Relaxed structures: Ta5S8

Hydrostatic pressure was applied to Ta5S8. The atoms and the lattice relaxed at each pressure.

Ta5S8 (C2/m), at 1.5 GPa, relaxed in r2SCAN+D3(BJ) (VASP):
{"group": "C2/m", "cell": {"a": 25.135, "b": 3.241, "c": 5.722, "beta": 102.21}, "sites": [["S", "4i", 0.0636, 0.5, 0.2463], ["S", "4i", 0.0639, 0, 0.7384], ["S", "4i", 0.193, 0.5, 0.3616], ["S", "4i", 0.1939, 0, 0.8612], ["Ta", "2a", 0, 0, 0], ["Ta", "4i", 0.1298, 0.5, 0.6388], ["Ta", "4i", 0.1307, 0, 0.131]]}

Ta5S8 (C2/m), at 1.5 GPa, relaxed in rev-vdW-DF2 (VASP):
{"group": "C2/m", "cell": {"a": 25.177, "b": 3.241, "c": 5.726, "beta": 102.22}, "sites": [["S", "4i", 0.0639, 0.5, 0.247], ["S", "4i", 0.064, 0, 0.7371], ["S", "4i", 0.194, 0.5, 0.362], ["S", "4i", 0.195, 0, 0.8623], ["Ta", "2a", 0, 0, 0], ["Ta", "4i", 0.1303, 0.5, 0.6393], ["Ta", "4i", 0.1311, 0, 0.1307]]}

Ta5S8 (C2/m), at 3 GPa, relaxed in r2SCAN+D3(BJ) (VASP):
{"group": "C2/m", "cell": {"a": 24.924, "b": 3.23, "c": 5.7, "beta": 102.29}, "sites": [["S", "4i", 0.0639, 0.5, 0.2469], ["S", "4i", 0.0641, 0, 0.7375], ["S", "4i", 0.1944, 0.5, 0.3627], ["S", "4i", 0.1952, 0, 0.8625], ["Ta", "2a", 0, 0, 0], ["Ta", "4i", 0.1306, 0.5, 0.6394], ["Ta", "4i", 0.1315, 0, 0.1315]]}

Ta5S8 (C2/m), at 3 GPa, relaxed in rev-vdW-DF2 (VASP):
{"group": "C2/m", "cell": {"a": 24.957, "b": 3.23, "c": 5.703, "beta": 102.29}, "sites": [["S", "4i", 0.0641, 0, 0.7361], ["S", "4i", 0.0642, 0.5, 0.2476], ["S", "4i", 0.1955, 0.5, 0.363], ["S", "4i", 0.1965, 0, 0.8635], ["Ta", "2a", 0, 0, 0], ["Ta", "4i", 0.1312, 0.5, 0.6398], ["Ta", "4i", 0.1319, 0, 0.1311]]}

Ta5S8 (C2/m), at 4.5 GPa, relaxed in r2SCAN+D3(BJ) (VASP):
{"group": "C2/m", "cell": {"a": 24.751, "b": 3.22, "c": 5.679, "beta": 102.37}, "sites": [["S", "4i", 0.0642, 0.5, 0.2474], ["S", "4i", 0.0642, 0, 0.7367], ["S", "4i", 0.1955, 0.5, 0.3636], ["S", "4i", 0.1964, 0, 0.8635], ["Ta", "2a", 0, 0, 0], ["Ta", "4i", 0.1313, 0.5, 0.6399], ["Ta", "4i", 0.1322, 0, 0.1319]]}

Ta5S8 (C2/m), at 4.5 GPa, relaxed in rev-vdW-DF2 (VASP):
{"group": "C2/m", "cell": {"a": 24.788, "b": 3.219, "c": 5.681, "beta": 102.37}, "sites": [["S", "4i", 0.0642, 0, 0.7352], ["S", "4i", 0.0644, 0.5, 0.2482], ["S", "4i", 0.1965, 0.5, 0.3641], ["S", "4i", 0.1976, 0, 0.8646], ["Ta", "2a", 0, 0, 0], ["Ta", "4i", 0.1319, 0.5, 0.6403], ["Ta", "4i", 0.1325, 0, 0.1315]]}

Ta5S8 (C2/m), at 6 GPa, relaxed in r2SCAN+D3(BJ) (VASP):
{"group": "C2/m", "cell": {"a": 24.602, "b": 3.21, "c": 5.66, "beta": 102.42}, "sites": [["S", "4i", 0.0642, 0, 0.7358], ["S", "4i", 0.0643, 0.5, 0.2478], ["S", "4i", 0.1964, 0.5, 0.3644], ["S", "4i", 0.1973, 0, 0.8643], ["Ta", "2a", 0, 0, 0], ["Ta", "4i", 0.1318, 0.5, 0.6402], ["Ta", "4i", 0.1327, 0, 0.1321]]}

Ta5S8 (C2/m), at 6 GPa, relaxed in rev-vdW-DF2 (VASP):
{"group": "C2/m", "cell": {"a": 24.642, "b": 3.209, "c": 5.66, "beta": 102.42}, "sites": [["S", "4i", 0.0642, 0, 0.7342], ["S", "4i", 0.0646, 0.5, 0.2486], ["S", "4i", 0.1974, 0.5, 0.3648], ["S", "4i", 0.1985, 0, 0.8654], ["Ta", "2a", 0, 0, 0], ["Ta", "4i", 0.1324, 0.5, 0.6406], ["Ta", "4i", 0.133, 0, 0.1317]]}
